Computed properties of PtPdF8 (C2)

The starting structure is that of PdF4 (Fdd2), with half of the Pd replaced by Pt in one ordered arrangement.

VASP relaxed the cell in PBE, with PBE PAW potentials (F, Pd, Pt), a 520 eV cutoff, Gaussian smearing of 0.02 eV. That geometry also served for the hybrid HSE06@PBE (GPAW). A copy was also relaxed with the machine-learned potential PET-MAD-S 1.6.

Computing times, on virtual CPUs of a shared server
Method | k-points | One run
PBE (VASP) | 5×5×5 | not given
HSE06@PBE (GPAW) | 3×3×3 | 3.6 min on 2 CPUs
PET-MAD-S 1.6 | n/a | under 1 s on 1 CPU
One run is the wall time to compute the 10-atom cell from scratch, at fixed geometry with those k-points, plus any analysis of its bands, orbitals and charges, which differs between methods.

The relaxed crystal lies within 0.1 Å of the higher symmetry Imm2. In a test of crystals so near a higher symmetry, about one in twenty had stopped over 1 meV per atom short of its minimum. The HSE06@PBE k-mesh misses a band edge, which was reached by a step of 0.18 eV along the PBE bands. Spin-orbit coupling is left out of the properties listed below, though the crystal holds Pt. In PBE, the conduction edge lies off the points of symmetry and was only roughly located, which at times puts the electron mass 10% or more off. A review of the runs doubts the band gap from HSE06@PBE (GPAW), as the step to a band edge, which was taken from another method's bands, may not hold here. A review of the runs doubts the harmonic-mean electron mass, as the k-points may have missed a band edge, or a crossing of bands.

{"space_group": "C2 (No. 5)", "abc_angstrom": [9.489, 6.041, 6.712], "angles": [90, 134.81, 90], "sites": [["F", "4c", 0.0034, 0.7248, 0.2996], ["F", "4c", 0.2011, 0.0077, 0.1977], ["F", "4c", 0.0033, 0.2545, 0.2986], ["F", "4c", 0.2052, 0.4742, 0.2019], ["Pd", "2b", 0, 0.5131, 0.5], ["Pt", "2a", 0, 0.2605, 0]]}

At 0 K, PBE finds no imaginary vibration at the zone centre.

Band gap (eV): PBE gives 0.66, HSE06@PBE gives 2.27
Formation energy (eV/atom): PBE gives −1.220, PET-MAD-S 1.6 gives −1.396
Volume per atom (Å³): PBE gives 13.65, PET-MAD-S 1.6 gives 12.73
Bulk modulus (GPa): PET-MAD-S 1.6 gives 36
Harmonic-mean electron mass (m_e): PBE gives 3.673
Highest TO phonon at Γ (cm⁻¹): PBE gives 644, PET-MAD-S 1.6 gives 659

In PBE the gap is indirect; the valence edge is mainly F p and Pt d; the conduction edge is mainly Pd d and F p.